Computed properties of CaNiSi (P4/nmm)

CaNiSi was modelled from CaNiGe (P4/nmm) by replacing Ge by Si.

Our DFT code relaxed the cell in r2SCAN, with our DFT code's soft PAW datasets, plane waves to 500 eV, Gaussian smearing of 0.1 eV. A copy was also relaxed with the hybrid HSE06 (our DFT code), PBEsol (our DFT code) and the machine-learned potential PET-OMat-S.

Computing times, on virtual CPUs of a shared AMD EPYC server
Method | k-points | One run
r2SCAN (our DFT code) | 9×9×6 | 29 s on 1 CPU
PBEsol (our DFT code) | 9×9×6 | 20 s on 1 CPU
r2SCAN (our DFT code, second run) | 9×9×6 | 91 s on 1 CPU
OFR2 (VASP) | 9×9×6 | not given
HSE06 (our DFT code) | 7×7×5 | 66 s on 2 CPUs
PET-OMat-S | n/a | under 1 s on 1 CPU
PBEsol+DMFT (w2dynamics) | 10×10×6 | not given
One run is the wall time to compute the 6-atom cell from scratch, at fixed geometry with those k-points, plus any analysis of its bands, orbitals and charges, which differs between methods. DMFT's k-points and times are for primitive cells, which can have fewer atoms, and one run covers its bands and all the iterations of its loop.

The properties listed below are for a state with no moment on Ni. HSE06 tends to make a metal's bands too wide and its moments too large, so a GGA is often nearer to measurement. The density of states is a broadened average over interpolated bands, and can be 20% or more from the value at the Fermi level itself.

Tetragonal, P4/nmm (No. 129, origin choice 1), with a = 4.080 Å, c = 6.625 Å
Ca 2c (1/2, 0, 0.324)
Ni 2a (0, 0, 0)
Si 2c (0, 1/2, 0.170)

At 0 K, r2SCAN finds no imaginary vibration at the zone centre.

Formation energy (eV/atom): r2SCAN gives −0.582, HSE06 gives −0.530, PBEsol gives −0.612, PET-OMat-S gives −0.561
Volume per atom (Å³): r2SCAN gives 18.38, HSE06 gives 18.62, PBEsol gives 17.99, PET-OMat-S gives 18.74
Bulk modulus (GPa): HSE06 gives 64, PBEsol gives 68, PET-OMat-S gives 58
Density of states at E_F (states/eV per atom): r2SCAN gives 0.62, HSE06 gives 0.51, PBEsol gives 0.65
Shear modulus (GPa): PBEsol gives 42, PET-OMat-S gives 32
Debye temperature from elasticity (K): PBEsol gives 411, PET-OMat-S gives 367
Highest phonon at Γ (cm⁻¹): r2SCAN gives 329, PBEsol gives 336, PET-OMat-S gives 315

It has no band gap in r2SCAN, and the states at the Fermi level are mainly Ni d and Si p. It has none in HSE06 either. Dynamical mean-field theory (PBEsol+DMFT in w2dynamics; U = 8.5 eV and J = 0.93 eV on Ni d) describes the paramagnet at 600 K. Such results depend on U and J. The paramagnet is a Fermi liquid. It has a mass enhancement of 1.1 and no large unscreened d moment.